Relaxed structures: Eu2O3

In Eu2O3, one Eu atom in 12 (site 3 of 3) was replaced by Zr or La. All runs used one cell of 30 atoms, in which the atoms and the lattice relaxed.

Eu2O3 (C2/m), spin-polarized, relaxed in PBEsol:
{"group": "C2/m", "cell": {"a": 13.978, "b": 3.584, "c": 8.726, "beta": 99.93}, "sites": [["Eu", "4i", 0.0324, 0.5, 0.813], ["Eu", "4i", 0.1371, 0, 0.4896], ["Eu", "4i", 0.1866, 0, 0.135], ["O", "2a", 0, 0, 0], ["O", "4i", 0.0287, 0, 0.6581], ["O", "4i", 0.1271, 0.5, 0.2849], ["O", "4i", 0.1747, 0.5, 0.9699], ["O", "4i", 0.2087, 0.5, 0.6239]]}

Eu2O3 (C2/m), spin-polarized, relaxed in r2SCAN:
{"group": "C2/m", "cell": {"a": 13.896, "b": 3.647, "c": 8.789, "beta": 99.52}, "sites": [["Eu", "4i", 0.0342, 0.5, 0.8101], ["Eu", "4i", 0.1371, 0, 0.4908], ["Eu", "4i", 0.186, 0, 0.1355], ["O", "2a", 0, 0, 0], ["O", "4i", 0.026, 0, 0.6572], ["O", "4i", 0.1292, 0.5, 0.2888], ["O", "4i", 0.1748, 0.5, 0.9742], ["O", "4i", 0.2026, 0.5, 0.6297]]}

Zr substituting for Eu (site 3 of 3) in Eu2O3 (C2/m), 1 in 12, spin-polarized, relaxed in PBEsol:
30
Lattice="0.0008 -7.1049 0.0016 7.029 -1.777 -0.0249 -1.5638 3.5507 8.5701" pbc="T T T"
O 0.006 -6.988 0.086
O 0.02 -3.668 0.079
O 4.537 -3.549 0.228
O 4.656 -7.105 0.398
Eu 2.426 -3.555 1.132
Eu 2.443 -7.103 1.176
Zr 6.359 -7.109 1.557
Eu 6.247 -3.553 1.587
O 1.279 -5.315 2.342
O 1.281 -1.794 2.458
O 6.026 -5.52 2.782
O 6.028 -1.587 2.786
O 3.56 -3.562 3.178
O 3.365 0.009 3.292
Eu 1.157 -3.558 4.172
Eu 1.153 0 4.195
Eu 4.293 -5.345 4.374
Eu 4.279 -1.762 4.367
O 1.937 -5.323 5.35
O 1.958 -1.786 5.345
O -0.635 -3.546 5.581
O -0.65 -0.008 5.597
O 4.127 -3.561 6.133
O 4.143 0.007 6.143
Eu -0.776 1.782 6.93
Eu -0.792 -1.784 6.971
Eu 3.078 -1.794 7.409
Eu 3.066 1.793 7.414
O 0.995 -1.809 8.291
O 0.958 1.804 8.304

Zr substituting for Eu (site 3 of 3) in Eu2O3 (C2/m), 1 in 12, spin-polarized, relaxed in r2SCAN:
30
Lattice="0.0014 -7.2216 0.0002 7.0145 -1.8068 -0.033 -1.5701 3.6109 8.6369" pbc="T T T"
O 0.025 -7.068 0.09
O 0.026 -3.765 0.075
O 4.555 -3.599 0.163
O 4.648 -7.229 0.393
Eu 2.431 -3.606 1.138
Eu 2.415 -7.221 1.188
Zr 6.375 -7.221 1.529
Eu 6.119 -3.612 1.699
O 1.319 -5.368 2.369
O 1.252 -1.863 2.515
O 6.022 -5.659 2.806
O 6.062 -1.567 2.815
O 3.829 -3.606 3.065
O 3.346 -0.009 3.306
Eu 1.084 -3.625 4.218
Eu 1.144 0.001 4.244
Eu 4.262 -5.439 4.381
Eu 4.284 -1.785 4.382
O 1.91 -5.393 5.382
O 1.807 -1.831 5.453
O -0.693 -3.634 5.631
O -0.674 0.024 5.65
O 4.105 -3.604 6.132
O 4.096 -0.007 6.151
Eu -0.74 -1.809 6.978
Eu -0.822 1.809 7.022
Eu 3.066 -1.834 7.457
Eu 3.059 1.839 7.454
O 0.992 -1.835 8.392
O 0.938 1.838 8.379

La substituting for Eu (site 3 of 3) in Eu2O3 (C2/m), 1 in 12, spin-polarized, relaxed in PBEsol:
30
Lattice="0.0014 -7.2127 -0.0012 6.989 -1.8046 0.013 -1.508 3.6081 8.6315" pbc="T T T"
O 4.444 -7.21 0.139
O 4.498 -3.609 0.289
Eu 2.391 -7.203 1.148
Eu 2.407 -3.614 1.192
Eu 6.31 -3.608 1.582
La 6.079 -7.211 1.75
O 1.362 -5.457 2.488
O 1.405 -1.762 2.451
O 6.127 -5.299 3.029
O 6.094 -1.921 3.023
O 3.799 0.005 3.107
O 3.461 -3.612 3.29
Eu 1.146 -0.012 4.235
Eu 1.202 -3.599 4.257
Eu 4.319 -5.391 4.43
Eu 4.302 -1.822 4.425
O 1.95 -5.428 5.395
O 2.019 -1.784 5.357
O -0.575 -3.581 5.716
O -0.596 -0.02 5.703
O 4.134 0.011 6.149
O 4.12 -3.615 6.157
Eu -0.769 1.803 7.005
Eu -0.83 -1.799 7.064
Eu 3.051 -1.776 7.454
Eu 3.042 1.78 7.454
O 0.95 -1.774 8.371
O 0.96 1.778 8.386
O 5.442 -1.756 8.623
O 5.474 1.758 8.626

La substituting for Eu (site 3 of 3) in Eu2O3 (C2/m), 1 in 12, spin-polarized, relaxed in r2SCAN:
30
Lattice="0.0009 -7.3281 0.0002 6.9615 -1.833 0.0272 -1.4849 3.6641 8.695" pbc="T T T"
O 4.431 -7.327 0.134
O 4.492 -3.663 0.259
Eu 2.372 -7.32 1.164
Eu 2.397 -3.67 1.207
Eu 6.266 -3.666 1.631
La 6.081 -7.329 1.758
O 1.402 -5.543 2.544
O 1.423 -1.793 2.512
O 6.133 -5.401 3.055
O 6.101 -1.935 3.051
O 3.797 0.003 3.144
O 3.526 -3.67 3.283
Eu 1.203 -3.657 4.302
Eu 1.161 -0.011 4.285
Eu 4.312 -5.481 4.457
Eu 4.292 -1.848 4.455
O 1.835 -5.51 5.51
O 1.914 -1.819 5.472
O -0.607 -3.65 5.735
O -0.625 -0.012 5.725
O 4.098 -3.676 6.184
O 4.099 0.013 6.181
Eu -0.718 1.831 7.03
Eu -0.764 -1.829 7.071
Eu 3.071 -1.812 7.519
Eu 3.055 1.814 7.514
O 0.968 -1.807 8.477
O 0.972 1.809 8.491
O 5.456 -1.798 8.702
O -1.466 3.632 8.68
